Relaxed structures: PtAg2Cu3

Films of PtAg2Cu3 with (11-20) faces were cut to different thicknesses. Each has the bulk's composition, and bare surfaces. The in-plane lattice was held at the bulk's, and all atoms relaxed.

PtAg2Cu3 (R3m), relaxed in PBEsol:
{"group": "R3m", "cell": {"a": 2.72, "c": 39.041}, "sites": [["Ag", "3a", 0, 0, 0.1127], ["Ag", "3a", 0, 0, 0.891], ["Cu", "3a", 0, 0, 0.5017], ["Cu", "3a", 0, 0, 0.6141], ["Cu", "3a", 0, 0, 0.9966], ["Pt", "3a", 0, 0, 0.384]]}

The (11-20) surface of PtAg2Cu3 (R3m), 4.1 Å film, relaxed in r2SCAN:
18
Lattice="13.2131 -0.0145 0 -0.5624 4.7096 0 0 0 15.7101" pbc="T T F"
Ag 8.633 1.814 6.418
Ag 4.115 2.901 6.413
Pt 1.546 4.013 6.578
Cu 6.662 -0.005 6.679
Cu 11.038 0.667 6.69
Cu 12.835 2.341 6.665
Cu 13.105 -0.004 7.855
Ag 4.387 0.555 7.855
Pt 1.853 1.668 7.855
Cu 6.367 2.36 7.855
Cu 10.748 2.966 7.855
Ag 8.401 4.162 7.855
Cu 6.662 -0.005 9.031
Cu 11.038 0.667 9.02
Cu 12.835 2.341 9.045
Pt 1.546 4.013 9.132
Ag 8.633 1.814 9.292
Ag 4.115 2.901 9.297

The (11-20) surface of PtAg2Cu3 (R3m), 4.1 Å film, relaxed in PBEsol:
18
Lattice="13.1082 -0.0162 0 -0.5585 4.6775 0 0 0 15.7101" pbc="T T F"
Ag 8.561 1.801 6.439
Ag 4.078 2.877 6.433
Pt 1.543 3.997 6.575
Cu 6.606 -0.007 6.678
Cu 10.945 0.651 6.69
Cu 12.739 2.326 6.667
Cu 13.008 -0.006 7.855
Ag 4.35 0.546 7.855
Pt 1.85 1.666 7.855
Cu 6.314 2.341 7.855
Cu 10.654 2.939 7.855
Ag 8.327 4.133 7.855
Cu 6.606 -0.007 9.032
Cu 10.945 0.651 9.02
Cu 12.739 2.326 9.043
Pt 1.543 3.997 9.135
Ag 8.561 1.801 9.271
Ag 4.078 2.877 9.277

The (11-20) surface of PtAg2Cu3 (R3m), 5.4 Å film, relaxed in r2SCAN:
24
Lattice="13.2131 -0.0145 0 -0.5624 4.7096 0 0 0 17.0652" pbc="T T F"
Ag 8.627 1.79 6.415
Ag 4.082 2.896 6.375
Pt 1.537 4.056 6.554
Cu 12.865 2.345 6.76
Cu 6.096 4.674 6.812
Cu 11.034 0.702 6.856
Ag 4.37 0.54 7.76
Pt 1.859 1.724 7.813
Cu 6.356 2.333 7.777
Cu 10.766 2.979 7.788
Ag 8.396 4.139 7.779
Cu 12.567 4.688 7.802
Cu 11.047 0.625 9.277
Ag 8.677 1.784 9.286
Cu 12.849 2.333 9.263
Ag 4.089 2.894 9.305
Pt 1.577 4.079 9.252
Cu 6.075 4.688 9.288
Cu 10.752 3.056 10.209
Cu 13.146 -0.01 10.306
Cu 6.377 2.319 10.253
Pt 1.818 1.701 10.511
Ag 4.364 0.541 10.691
Ag 8.346 4.145 10.65

The (11-20) surface of PtAg2Cu3 (R3m), 5.4 Å film, relaxed in PBEsol:
24
Lattice="13.1082 -0.0162 0 -0.5585 4.6775 0 0 0 17.0652" pbc="T T F"
Ag 8.558 1.779 6.436
Ag 4.054 2.876 6.404
Pt 1.535 4.035 6.568
Cu 10.939 0.683 6.849
Cu 12.762 2.327 6.761
Cu 6.046 4.646 6.8
Ag 4.34 0.534 7.773
Pt 1.853 1.715 7.817
Cu 6.307 2.32 7.787
Cu 10.667 2.947 7.795
Ag 8.321 4.114 7.789
Cu 12.466 4.653 7.811
Pt 1.574 4.054 9.248
Cu 10.946 0.609 9.27
Ag 8.6 1.775 9.276
Cu 12.746 2.314 9.254
Ag 4.061 2.873 9.292
Cu 6.028 4.659 9.278
Cu 10.66 3.021 10.216
Cu 13.041 -0.012 10.304
Cu 6.325 2.307 10.265
Pt 1.815 1.696 10.498
Ag 8.278 4.118 10.629
Ag 4.333 0.537 10.661

The (11-20) surface of PtAg2Cu3 (R3m), 6.8 Å film, relaxed in r2SCAN:
30
Lattice="13.2131 -0.0145 0 -0.5624 4.7096 0 0 0 18.4202" pbc="T T F"
Ag 4.11 2.909 6.338
Ag 8.612 1.808 6.357
Pt 1.533 4.054 6.624
Cu 11.023 0.73 6.836
Cu 12.832 2.368 6.765
Cu 6.11 4.671 6.763
Ag 4.39 0.555 7.72
Cu 13.106 -0.011 7.842
Pt 1.852 1.709 7.796
Cu 6.378 2.344 7.846
Ag 8.399 4.154 7.75
Cu 10.754 2.968 7.901
Cu 6.649 -0.001 9.21
Cu 11.067 0.481 9.21
Ag 8.662 1.81 9.21
Cu 12.816 2.261 9.21
Ag 4.136 2.886 9.21
Pt 1.544 4.08 9.21
Cu 10.754 2.968 10.519
Cu 13.106 -0.011 10.579
Pt 1.852 1.709 10.624
Cu 6.378 2.344 10.574
Ag 4.39 0.555 10.701
Ag 8.399 4.154 10.67
Cu 11.023 0.73 11.584
Cu 12.832 2.368 11.655
Cu 6.11 4.671 11.657
Pt 1.533 4.054 11.796
Ag 8.612 1.808 12.063
Ag 4.11 2.909 12.082

The (11-20) surface of PtAg2Cu3 (R3m), 6.8 Å film, relaxed in PBEsol:
30
Lattice="13.1082 -0.0162 0 -0.5585 4.6775 0 0 0 18.4202" pbc="T T F"
Ag 8.549 1.797 6.395
Ag 4.073 2.886 6.375
Pt 1.53 4.032 6.63
Cu 10.934 0.705 6.835
Cu 12.733 2.349 6.772
Cu 6.058 4.643 6.763
Ag 4.356 0.546 7.743
Pt 1.847 1.703 7.807
Cu 6.324 2.329 7.85
Ag 8.323 4.127 7.772
Cu 13.006 -0.015 7.859
Cu 10.658 2.938 7.908
Cu 6.595 -0.003 9.21
Cu 10.966 0.487 9.21
Ag 8.583 1.799 9.21
Cu 12.72 2.252 9.21
Ag 4.102 2.863 9.21
Pt 1.544 4.059 9.21
Cu 10.658 2.938 10.513
Cu 13.006 -0.015 10.561
Pt 1.847 1.703 10.613
Cu 6.324 2.329 10.571
Ag 8.323 4.127 10.649
Ag 4.356 0.546 10.677
Cu 10.934 0.705 11.585
Cu 12.733 2.349 11.648
Cu 6.058 4.643 11.657
Pt 1.53 4.032 11.79
Ag 8.549 1.797 12.026
Ag 4.073 2.886 12.045

The (11-20) surface of PtAg2Cu3 (R3m), 8.1 Å film, relaxed in r2SCAN:
36
Lattice="13.2131 -0.0145 0 -0.5624 4.7096 0 0 0 19.7753" pbc="T T F"
Ag 8.593 1.758 6.341
Ag 4.066 2.909 6.297
Pt 1.518 4.081 6.577
Cu 12.841 2.394 6.799
Cu 6.096 4.631 6.824
Cu 11.015 0.778 6.928
Ag 4.371 0.565 7.678
Ag 8.41 4.108 7.706
Cu 13.111 0.025 7.866
Pt 1.85 1.745 7.851
Cu 6.379 2.308 7.853
Cu 10.779 3.025 7.946
Ag 8.674 1.77 9.172
Ag 4.138 2.902 9.167
Pt 1.549 4.121 9.188
Cu 11.064 0.498 9.312
Cu 12.836 2.271 9.263
Cu 6.104 4.701 9.286
Cu 6.385 2.346 10.489
Cu 10.783 2.853 10.463
Cu 12.555 4.625 10.512
Ag 4.42 0.547 10.608
Pt 1.83 1.766 10.587
Ag 8.393 4.125 10.604
Cu 11.06 0.67 11.83
Cu 12.83 2.38 11.909
Pt 1.569 4.1 11.924
Cu 6.098 4.663 11.923
Ag 8.691 1.753 12.069
Ag 4.09 2.92 12.098
Cu 10.734 3.133 12.848
Cu 13.123 0.039 12.976
Cu 6.377 2.276 12.952
Pt 1.799 1.726 13.198
Ag 8.312 4.112 13.434
Ag 4.347 0.554 13.478

The (11-20) surface of PtAg2Cu3 (R3m), 8.1 Å film, relaxed in PBEsol:
36
Lattice="13.1082 -0.0162 0 -0.5585 4.6775 0 0 0 19.7753" pbc="T T F"
Ag 4.038 2.885 6.347
Ag 8.539 1.759 6.387
Pt 1.517 4.055 6.593
Cu 12.742 2.371 6.812
Cu 6.047 4.615 6.815
Cu 10.928 0.747 6.926
Ag 4.34 0.553 7.711
Ag 8.331 4.091 7.738
Cu 13.01 0.014 7.887
Pt 1.846 1.732 7.858
Cu 6.324 2.302 7.856
Cu 10.677 2.987 7.949
Ag 8.591 1.766 9.182
Ag 4.104 2.874 9.178
Pt 1.548 4.091 9.196
Cu 10.962 0.498 9.311
Cu 12.735 2.258 9.267
Cu 6.051 4.667 9.277
Cu 6.33 2.329 10.498
Cu 10.682 2.837 10.464
Cu 12.456 4.597 10.509
Ag 4.383 0.535 10.597
Pt 1.827 1.752 10.579
Ag 8.312 4.105 10.593
Cu 10.956 0.648 11.826
Cu 12.731 2.353 11.888
Pt 1.567 4.071 11.917
Cu 6.045 4.641 11.92
Ag 8.61 1.752 12.037
Ag 4.061 2.892 12.064
Cu 10.649 3.086 12.849
Cu 13.021 0.032 12.964
Cu 6.327 2.277 12.96
Pt 1.797 1.716 13.182
Ag 4.317 0.546 13.429
Ag 8.259 4.097 13.388
